Trigonal Al7P2As2Sb3 from first principles

The starting structure is that of AlAs (F-43m), with 3/7 of the As replaced by Sb and 2/7 of the As replaced by P in one ordered arrangement.

PBEsol: plane-wave DFT (VASP), gave the structure
MACE-MPA-0: machine-learned potential, relaxed for itself

Computing times, on virtual CPUs of a shared server
Method | k-points | One run
PBEsol (VASP) | 7×7×7 | 92 s on 8 CPUs
LAK (VASP) | 7×7×7 | 36 min on 6 CPUs
MACE-MPA-0 | n/a | under 1 s on 1 CPU
One run is the wall time to compute the 14-atom cell from scratch, at fixed geometry with those k-points, plus any analysis of its bands, orbitals and charges, which differs between methods.

The formation energy's elemental references include orthorhombic P.

Method | Formation energy (eV/atom) | Bulk modulus (GPa)
PBEsol | −0.274 | n/a
MACE-MPA-0 | −0.331 | 70

At 0 K, MACE-MPA-0 finds no imaginary vibration in a supercell of 56 atoms.

The crystal is trigonal (R3m). Its primitive cell in POSCAR format:
Al7P2As2Sb3
1.0
-2.059 3.5663 0
-4.118 0 0
0 -2.3776 23.6274
Al P As Sb
7 2 2 3
Direct
0.0038 0.9981 0.0057
0.5667 0.7167 0.85
0.1292 0.4354 0.6938
0.7098 0.1451 0.5647
0.2851 0.8574 0.4276
0.8656 0.5672 0.2984
0.4411 0.2795 0.1616
0.7768 0.1116 0.6652
0.9326 0.5337 0.3989
0.3546 0.8227 0.5319
0.5104 0.2448 0.2657
0.6414 0.6793 0.9621
0.2042 0.3979 0.8063
0.0786 0.9607 0.1179